Monoclinic In3Ag5O4 from first principles

This crystal was derived from In3Cu5O4 (C2/m; itself made from Cu2O by substitution) by replacing Cu by Ag.

How was it computed?
PBE: plane-wave DFT (VASP), gave the structure

Computing times, on virtual CPUs of a shared server
Method | k-points | One run
PBE (VASP) | 6×6×6 | 3.6 min on 8 CPUs
One run is the wall time to compute the 12-atom cell from scratch, at fixed geometry with those k-points, plus any analysis of its bands, orbitals and charges, which differs between methods.

A machine-learned potential finds that this structure, once disturbed, distorts and gains at least 102 meV per atom. The density of states is a broadened average over interpolated bands, and can be 20% or more from the value at the Fermi level itself.

Where are the atoms?
{"space_group": "C2/m (No. 12)", "abc_angstrom": [11.713, 7.577, 6.42], "angles": [90, 120.91, 90], "sites": [["O", "4i", 0.1292, 0, 0.369], ["O", "4i", 0.3456, 0, 0.0761], ["Ag", "2c", 0, 0, 0.5], ["Ag", "2a", 0, 0, 0], ["Ag", "2b", 0, 0.5, 0], ["Ag", "4e", 0.25, 0.25, 0], ["In", "4f", 0.25, 0.25, 0.5], ["In", "2d", 0, 0.5, 0.5]]}

What does the calculation predict?
Property | PBE
Formation energy (eV/atom) | −0.249
Volume per atom (Å³) | 20.37
Density of states within 0.4 eV of E_F (states/eV per atom) | 0.22

It has no band gap in PBE. Local-orbital PBEsol in the program SIESTA has no result, as its relaxation didn't settle in 14 steps. The machine-learned potential MACE-MPA-0 has no result, as it relaxes the crystal to another structure.